Relaxed structures: Mg4S2SeTe

Films of Mg4S2SeTe with (11-20) faces were cut to different thicknesses. Each has the bulk's composition, and bare surfaces. Indices refer to the conventional cell of the ordered crystal (P3m1). The in-plane lattice was held at the bulk's, and all atoms relaxed.

The (11-20) surface of Mg4S2SeTe (P3m1), 4.2 Å film, relaxed in PBEsol (VASP):
16
Lattice="13.5261 0 0 0 7.2751 0 0 0 15.0999" pbc="T T F"
Te 4.384 1.48 5.992
Se 11.107 1.228 6.316
S 7.771 5.932 6.525
S 0.967 5.987 6.564
Mg 6.707 0.676 7.192
Mg 13.397 0.731 7.179
Mg 9.99 6.437 7.189
Mg 3.163 6.629 7.193
Mg 9.99 2.8 7.911
Mg 3.163 2.992 7.907
Mg 6.707 4.314 7.908
Mg 13.397 4.368 7.921
S 0.967 2.35 8.535
S 7.771 2.294 8.575
Se 11.107 4.865 8.784
Te 4.384 5.118 9.107

The (11-20) surface of Mg4S2SeTe (P3m1), 6.3 Å film, relaxed in PBEsol (VASP):
24
Lattice="13.5261 0 0 0 7.2751 0 0 0 17.1998" pbc="T T F"
Te 4.227 1.476 6.075
Se 10.996 1.356 6.362
S 0.753 6.002 6.532
S 7.745 5.97 6.532
Mg 3.077 6.393 6.707
Mg 10.05 6.377 6.847
Mg 6.755 0.825 6.891
Mg 13.382 0.89 6.918
Mg 3.348 2.318 8.6
S 7.711 2.319 8.6
S 0.845 2.378 8.6
Mg 10.22 2.352 8.6
Mg 0.187 4.829 8.6
Mg 7.215 4.795 8.6
Se 11.069 4.828 8.6
Te 4.366 4.906 8.6
Mg 6.755 0.825 10.309
Mg 13.382 0.89 10.281
Mg 10.05 6.377 10.353
Mg 3.077 6.393 10.493
S 0.753 6.002 10.668
S 7.745 5.97 10.668
Se 10.996 1.356 10.838
Te 4.227 1.476 11.125

The (11-20) surface of Mg4S2SeTe (P3m1), 8.4 Å film, relaxed in PBEsol (VASP):
32
Lattice="13.5261 0 0 0 7.2751 0 0 0 19.2996" pbc="T T F"
Te 4.234 1.429 5.915
Se 10.993 1.33 6.29
S 0.759 6.025 6.578
S 7.717 6.024 6.601
Mg 3.075 6.435 6.801
Mg 10 6.441 7.02
Mg 6.637 0.815 7.076
Mg 13.302 0.85 7.076
Mg 3.257 2.38 8.314
Mg 10.209 2.411 8.439
S 0.81 2.394 8.646
S 7.741 2.353 8.634
Mg 0.16 4.809 8.561
Mg 7.158 4.774 8.564
Se 11.061 4.843 8.706
Te 4.333 4.889 8.667
Se 11.061 1.206 10.594
Te 4.333 1.251 10.632
Mg 7.158 1.136 10.736
Mg 0.16 1.171 10.738
S 0.81 6.032 10.654
S 7.741 5.99 10.666
Mg 10.209 6.048 10.861
Mg 3.257 6.017 10.985
Mg 6.637 4.453 12.223
Mg 13.302 4.487 12.223
Mg 10 2.803 12.28
Mg 3.075 2.798 12.499
S 0.759 2.388 12.721
S 7.717 2.386 12.698
Se 10.993 4.968 13.01
Te 4.234 5.067 13.384

The (11-20) surface of Mg4S2SeTe (P3m1), 10.5 Å film, relaxed in PBEsol (VASP):
40
Lattice="13.5261 0 0 0 7.2751 0 0 0 21.3995" pbc="T T F"
Te 4.214 1.46 5.915
Se 10.963 1.363 6.342
S 0.713 6.033 6.604
S 7.681 6.031 6.637
Mg 3.037 6.436 6.667
Mg 9.975 6.441 6.953
Mg 6.609 0.828 7.083
Mg 13.277 0.864 7.089
Mg 3.258 2.356 8.355
Mg 10.192 2.392 8.53
Te 4.33 4.878 8.469
S 7.721 2.369 8.65
Mg 0.138 4.819 8.612
Mg 7.143 4.795 8.63
Se 11.054 4.826 8.592
S 0.806 2.405 8.655
Mg 7.136 1.147 10.7
Mg 0.146 1.19 10.7
Se 11.052 1.211 10.7
Te 4.309 1.257 10.7
S 0.757 6.042 10.7
Mg 3.206 6.013 10.7
S 7.781 6.018 10.7
Mg 10.243 6.029 10.7
S 0.806 2.405 12.744
S 7.721 2.369 12.75
Mg 0.138 4.819 12.787
Mg 7.143 4.795 12.769
Se 11.054 4.826 12.807
Mg 10.192 2.392 12.87
Te 4.33 4.878 12.931
Mg 3.258 2.356 13.045
Mg 6.609 0.828 14.317
Mg 13.277 0.864 14.31
Mg 9.975 6.441 14.447
Mg 3.037 6.436 14.733
S 0.713 6.033 14.796
S 7.681 6.031 14.762
Se 10.963 1.363 15.058
Te 4.214 1.46 15.484
